Computed properties of Ru3GeO8 (C2/m)

This crystal was modelled from Ru3SnO8 (C2/m; itself made from RuO2 by substitution) by replacing Sn by Ge.

The geometry is from PBEsol (420 eV cutoff) under symmetry constraints. Values from the machine-learned potential SevenNet-l3i5 and r2SCAN follow a separate relaxation.

Computing times, on virtual CPUs of a shared Intel Xeon (Granite Rapids) server
Method | k-points | One run
PBEsol | 6×6×7 | 90 s on 1 CPU
r2SCAN | 6×6×7 | 1.8 min on 6 CPUs
SevenNet-l3i5 | n/a | 1.3 s on 1 CPU
One run is the wall time to compute the 12-atom cell from scratch, at fixed geometry with those k-points, plus any analysis of its bands, orbitals and charges, which differs between methods.

The density of states is a broadened average over interpolated bands, and can be 20% or more from the value at the Fermi level itself.

The crystal is monoclinic, C2/m (No. 12), with a = 8.898 Å, b = 6.117 Å, c = 4.464 Å, β = 90.0°. Its sites are O 4i (0.152, 0, 0.193), 8j (0.403, 0.245, 0.307), 4i (0.652, 0, 0.199); Ru 2c (0, 0, 1/2), 4e (1/4, 1/4, 0); Ge 2d (0, 1/2, 1/2).

Property | Method and value
Formation energy (eV/atom) | PBEsol gives −1.231, SevenNet-l3i5 gives −1.115, r2SCAN gives −1.303
Volume per atom (Å³) | PBEsol gives 10.12, SevenNet-l3i5 gives 10.55, r2SCAN gives 10.17
Bulk modulus (GPa) | PBEsol gives 264, SevenNet-l3i5 gives 257
Density of states within 0.4 eV of E_F (states/eV per atom) | PBEsol gives 0.57, r2SCAN gives 0.51
Shear modulus (GPa) | PBEsol gives 111, SevenNet-l3i5 gives 87
Highest phonon at Γ (cm⁻¹) | PBEsol gives 747, SevenNet-l3i5 gives 652

It has no band gap in PBEsol, and the states at the Fermi level are mainly Ru d and O p. The tight-binding model GFN1-xTB disagrees on the bulk modulus, giving 178 GPa.

At 0 K, PBEsol finds no imaginary vibration at the zone centre.